Relaxed structures: Fe2CoNi

A uniaxial stress strained Fe2CoNi along [001]. Positive strain is tensile. The atoms and the rest of the lattice relaxed, so that the only stress is the imposed one.

Fe2CoNi (P4/mmm), spin-polarized, relaxed in LDA (Quantum ESPRESSO):
{"group": "P4/mmm", "cell": {"a": 2.849, "c": 5.212}, "sites": [["Co", "1c", 0.5, 0.5, 0], ["Fe", "2g", 0, 0, 0.2494], ["Ni", "1d", 0.5, 0.5, 0.5]]}

Fe2CoNi (P4/mmm), spin-polarized, relaxed in PBEsol (VASP):
{"group": "P4/mmm", "cell": {"a": 2.878, "c": 5.299}, "sites": [["Co", "1c", 0.5, 0.5, 0], ["Fe", "2g", 0, 0, 0.2492], ["Ni", "1d", 0.5, 0.5, 0.5]]}

Fe2CoNi (P4/mmm), -0.5% uniaxial strain along [001], spin-polarized, relaxed in LDA (Quantum ESPRESSO):
{"group": "P4/mmm", "cell": {"a": 2.854, "c": 5.186}, "sites": [["Co", "1c", 0.5, 0.5, 0], ["Fe", "2g", 0, 0, 0.2496], ["Ni", "1d", 0.5, 0.5, 0.5]]}

Fe2CoNi (P4/mmm), -0.5% uniaxial strain along [001], spin-polarized, relaxed in PBEsol (VASP):
{"group": "P4/mmm", "cell": {"a": 2.884, "c": 5.273}, "sites": [["Co", "1c", 0.5, 0.5, 0], ["Fe", "2g", 0, 0, 0.2495], ["Ni", "1d", 0.5, 0.5, 0.5]]}

Fe2CoNi (P4/mmm), +0.5% uniaxial strain along [001], spin-polarized, relaxed in LDA (Quantum ESPRESSO):
{"group": "P4/mmm", "cell": {"a": 2.843, "c": 5.238}, "sites": [["Co", "1c", 0.5, 0.5, 0], ["Fe", "2g", 0, 0, 0.2492], ["Ni", "1d", 0.5, 0.5, 0.5]]}

Fe2CoNi (P4/mmm), +0.5% uniaxial strain along [001], spin-polarized, relaxed in PBEsol (VASP):
{"group": "P4/mmm", "cell": {"a": 2.871, "c": 5.326}, "sites": [["Co", "1c", 0.5, 0.5, 0], ["Fe", "2g", 0, 0, 0.249], ["Ni", "1d", 0.5, 0.5, 0.5]]}

Fe2CoNi (P4/mmm), +1% uniaxial strain along [001], spin-polarized, relaxed in LDA (Quantum ESPRESSO):
{"group": "P4/mmm", "cell": {"a": 2.836, "c": 5.264}, "sites": [["Co", "1c", 0.5, 0.5, 0], ["Fe", "2g", 0, 0, 0.249], ["Ni", "1d", 0.5, 0.5, 0.5]]}

Fe2CoNi (P4/mmm), +1% uniaxial strain along [001], spin-polarized, relaxed in PBEsol (VASP):
{"group": "P4/mmm", "cell": {"a": 2.865, "c": 5.352}, "sites": [["Co", "1c", 0.5, 0.5, 0], ["Fe", "2g", 0, 0, 0.2488], ["Ni", "1d", 0.5, 0.5, 0.5]]}

Fe2CoNi (P4/mmm), +1% uniaxial strain along [001], other dimensions held, spin-polarized, relaxed in LDA (Quantum ESPRESSO):
{"group": "P4/mmm", "cell": {"a": 2.849, "c": 5.264}, "sites": [["Co", "1c", 0.5, 0.5, 0], ["Fe", "2g", 0, 0, 0.2491], ["Ni", "1d", 0.5, 0.5, 0.5]]}

Fe2CoNi (P4/mmm), +1% uniaxial strain along [001], other dimensions held, spin-polarized, relaxed in PBEsol (VASP):
{"group": "P4/mmm", "cell": {"a": 2.878, "c": 5.352}, "sites": [["Co", "1c", 0.5, 0.5, 0], ["Fe", "2g", 0, 0, 0.2489], ["Ni", "1d", 0.5, 0.5, 0.5]]}
